Relaxed structures: CdHgZn2Se4

Hydrostatic pressure was applied to CdHgZn2Se4. The atoms and the lattice relaxed at each pressure.

CdHgZn2Se4 (P3m1), relaxed in AM05 (VASP):
{"group": "P3m1", "cell": {"a": 4.153, "c": 13.753}, "sites": [["Cd", "1a", 0, 0, 0.7432], ["Hg", "1c", "2/3", "1/3", 0.0129], ["Se", "1a", 0, 0, 0.4373], ["Se", "1a", 0, 0, 0.9344], ["Se", "1c", "2/3", "1/3", 0.2048], ["Se", "1c", "2/3", "1/3", 0.6691], ["Zn", "1a", 0, 0, 0.2587], ["Zn", "1c", "2/3", "1/3", 0.4913]]}

CdHgZn2Se4 (P3m1), at 2 GPa, relaxed in HSE06 (our DFT code):
{"group": "P3m1", "cell": {"a": 4.127, "c": 13.697}, "sites": [["Cd", "1a", 0, 0, 0.7439], ["Hg", "1c", "2/3", "1/3", 0.0132], ["Se", "1a", 0, 0, 0.4371], ["Se", "1a", 0, 0, 0.9346], ["Se", "1c", "2/3", "1/3", 0.2041], ["Se", "1c", "2/3", "1/3", 0.6694], ["Zn", "1a", 0, 0, 0.2582], ["Zn", "1c", "2/3", "1/3", 0.4913]]}

CdHgZn2Se4 (P3m1), at 2 GPa, relaxed in PBEsol (our DFT code):
{"group": "P3m1", "cell": {"a": 4.078, "c": 13.604}, "sites": [["Cd", "1a", 0, 0, 0.7439], ["Hg", "1c", "2/3", "1/3", 0.0146], ["Se", "1a", 0, 0, 0.437], ["Se", "1a", 0, 0, 0.9337], ["Se", "1c", "2/3", "1/3", 0.2052], ["Se", "1c", "2/3", "1/3", 0.668], ["Zn", "1a", 0, 0, 0.2587], ["Zn", "1c", "2/3", "1/3", 0.4907]]}

CdHgZn2Se4 (P3m1), at 2 GPa, relaxed in r2SCAN (our DFT code):
{"group": "P3m1", "cell": {"a": 4.104, "c": 13.719}, "sites": [["Cd", "1a", 0, 0, 0.7437], ["Hg", "1c", "2/3", "1/3", 0.0151], ["Se", "1a", 0, 0, 0.4367], ["Se", "1a", 0, 0, 0.9334], ["Se", "1c", "2/3", "1/3", 0.2054], ["Se", "1c", "2/3", "1/3", 0.6674], ["Zn", "1a", 0, 0, 0.2592], ["Zn", "1c", "2/3", "1/3", 0.4909]]}

CdHgZn2Se4 (P3m1), at 2 GPa, relaxed in AM05 (VASP):
{"group": "P3m1", "cell": {"a": 4.099, "c": 13.635}, "sites": [["Cd", "1a", 0, 0, 0.7436], ["Hg", "1c", "2/3", "1/3", 0.0141], ["Se", "1a", 0, 0, 0.4371], ["Se", "1a", 0, 0, 0.934], ["Se", "1c", "2/3", "1/3", 0.2052], ["Se", "1c", "2/3", "1/3", 0.6683], ["Zn", "1a", 0, 0, 0.2586], ["Zn", "1c", "2/3", "1/3", 0.4908]]}

CdHgZn2Se4 (P3m1), at 4 GPa, relaxed in HSE06 (our DFT code):
{"group": "P3m1", "cell": {"a": 4.081, "c": 13.599}, "sites": [["Cd", "1a", 0, 0, 0.7442], ["Hg", "1c", "2/3", "1/3", 0.0142], ["Se", "1a", 0, 0, 0.4369], ["Se", "1a", 0, 0, 0.9342], ["Se", "1c", "2/3", "1/3", 0.2044], ["Se", "1c", "2/3", "1/3", 0.6686], ["Zn", "1a", 0, 0, 0.2583], ["Zn", "1c", "2/3", "1/3", 0.4909]]}

CdHgZn2Se4 (P3m1), at 4 GPa, relaxed in PBEsol (our DFT code):
{"group": "P3m1", "cell": {"a": 4.032, "c": 13.517}, "sites": [["Cd", "1a", 0, 0, 0.7443], ["Hg", "1c", "2/3", "1/3", 0.0157], ["Se", "1a", 0, 0, 0.4367], ["Se", "1a", 0, 0, 0.9332], ["Se", "1c", "2/3", "1/3", 0.2055], ["Se", "1c", "2/3", "1/3", 0.6672], ["Zn", "1a", 0, 0, 0.2588], ["Zn", "1c", "2/3", "1/3", 0.4904]]}

CdHgZn2Se4 (P3m1), at 4 GPa, relaxed in r2SCAN (our DFT code):
{"group": "P3m1", "cell": {"a": 4.057, "c": 13.631}, "sites": [["Cd", "1a", 0, 0, 0.7441], ["Hg", "1c", "2/3", "1/3", 0.0162], ["Se", "1a", 0, 0, 0.4364], ["Se", "1a", 0, 0, 0.933], ["Se", "1c", "2/3", "1/3", 0.2056], ["Se", "1c", "2/3", "1/3", 0.6666], ["Zn", "1a", 0, 0, 0.2593], ["Zn", "1c", "2/3", "1/3", 0.4905]]}

CdHgZn2Se4 (P3m1), at 4 GPa, relaxed in AM05 (VASP):
{"group": "P3m1", "cell": {"a": 4.051, "c": 13.54}, "sites": [["Cd", "1a", 0, 0, 0.744], ["Hg", "1c", "2/3", "1/3", 0.0152], ["Se", "1a", 0, 0, 0.4369], ["Se", "1a", 0, 0, 0.9335], ["Se", "1c", "2/3", "1/3", 0.2055], ["Se", "1c", "2/3", "1/3", 0.6674], ["Zn", "1a", 0, 0, 0.2589], ["Zn", "1c", "2/3", "1/3", 0.4903]]}

CdHgZn2Se4 (P3m1), at 6 GPa, relaxed in HSE06 (our DFT code):
{"group": "P3m1", "cell": {"a": 4.039, "c": 13.517}, "sites": [["Cd", "1a", 0, 0, 0.7446], ["Hg", "1c", "2/3", "1/3", 0.0151], ["Se", "1a", 0, 0, 0.4366], ["Se", "1a", 0, 0, 0.9338], ["Se", "1c", "2/3", "1/3", 0.2047], ["Se", "1c", "2/3", "1/3", 0.6679], ["Zn", "1a", 0, 0, 0.2585], ["Zn", "1c", "2/3", "1/3", 0.4906]]}

CdHgZn2Se4 (P3m1), at 6 GPa, relaxed in PBEsol (our DFT code):
{"group": "P3m1", "cell": {"a": 3.99, "c": 13.446}, "sites": [["Cd", "1a", 0, 0, 0.7447], ["Hg", "1c", "2/3", "1/3", 0.0167], ["Se", "1a", 0, 0, 0.4364], ["Se", "1a", 0, 0, 0.9328], ["Se", "1c", "2/3", "1/3", 0.2057], ["Se", "1c", "2/3", "1/3", 0.6663], ["Zn", "1a", 0, 0, 0.259], ["Zn", "1c", "2/3", "1/3", 0.4901]]}

CdHgZn2Se4 (P3m1), at 6 GPa, relaxed in r2SCAN (our DFT code):
{"group": "P3m1", "cell": {"a": 4.015, "c": 13.559}, "sites": [["Cd", "1a", 0, 0, 0.7445], ["Hg", "1c", "2/3", "1/3", 0.0171], ["Se", "1a", 0, 0, 0.4361], ["Se", "1a", 0, 0, 0.9325], ["Se", "1c", "2/3", "1/3", 0.2058], ["Se", "1c", "2/3", "1/3", 0.6658], ["Zn", "1a", 0, 0, 0.2594], ["Zn", "1c", "2/3", "1/3", 0.4903]]}

CdHgZn2Se4 (P3m1), at 6 GPa, relaxed in AM05 (VASP):
{"group": "P3m1", "cell": {"a": 4.009, "c": 13.463}, "sites": [["Cd", "1a", 0, 0, 0.7444], ["Hg", "1c", "2/3", "1/3", 0.0162], ["Se", "1a", 0, 0, 0.4366], ["Se", "1a", 0, 0, 0.9331], ["Se", "1c", "2/3", "1/3", 0.2058], ["Se", "1c", "2/3", "1/3", 0.6666], ["Zn", "1a", 0, 0, 0.259], ["Zn", "1c", "2/3", "1/3", 0.49]]}
